Magnetic moments of TmNi4C4 (P42/n)

The starting structure is that of NdIr4B4 (P42/n), with Nd replaced by Tm, Ir replaced by Ni, and B replaced by C.

VASP relaxed the atoms and the lattice in PBE, with PBE PAW potentials (C, Ni_pv, Tm_3), a 520 eV cutoff, Gaussian smearing of 0.1 eV and 4×4×7 k-points along the computed cell's own vectors. The spins are collinear and spin–orbit coupling is left out, so no moment has an orbital part. An atom's moment is the part within a sphere round it, so the atoms' moments needn't add up to the cell's.

Computing times, on virtual CPUs of a shared server
Method | k-points | Work | Runs | Total CPU time
PBE (VASP) | 4×4×7 | 1 cell of 18 atoms, relaxed | 5 | 74 min
A total includes any relaxation, mostly from another method's geometry, and further runs for band edges, spin states, other properties or references, whose cells and meshes can differ.

A machine-learned potential finds that the relaxed structure, once disturbed, distorts and gains about 10 meV per atom or more. The 4f electrons of Tm are frozen in the core, as in Tm³⁺, so no computed moment includes theirs. By Hund's rules the free ion has 7 μB, from spin and orbit together, and a crystal's field can lower that. The PBE formation energy is against the pure elements, each relaxed by the same method, and has no fitted corrections. In a test on known compounds, such values lay typically 0.05 eV per atom from measured enthalpies, and over 0.18 in one case of ten.

The crystal is tetragonal, P42/n (No. 86, origin choice 1), with a = 6.926 Å, c = 3.819 Å. These and the sites are of the conventional cell, and the computed one has 18 atoms.

Element | Site | Position | Spin moment in PBE, without the 4f electrons of Tm (μB)
C | 8g | 0.1787, 0.7196, 0.1376 | 0.00
Ni | 8g | 0.0952, 0.3388, 0.1842 | 0.00
Tm | 2b | 0, 0, 1/2 | 0.00

Net spin moment of the 18-atom cell, without the 4f electrons of Tm: PBE gives 0.00 μB
Formation energy: PBE gives 0.109 eV/atom
Volume: PBE gives 10.18 Å³ per atom

In PBE the state given has no atom with a moment of 0.1 μB or more, and no gap or one of under 0.1 eV. Its spins started with sizes of 1.5 μB on Ni. The crystal was first relaxed from a start with parallel spins, and two other patterns of signs were then tried at that geometry. Both ended with much the same moments as the first. An order that wasn't tried may lie lower. The relaxation kept the symmetry of the atoms and their starting spins. Any distortions of under 0.02 Å were then averaged out.

As the formation energy is positive, the crystal is unstable against its elements in this method.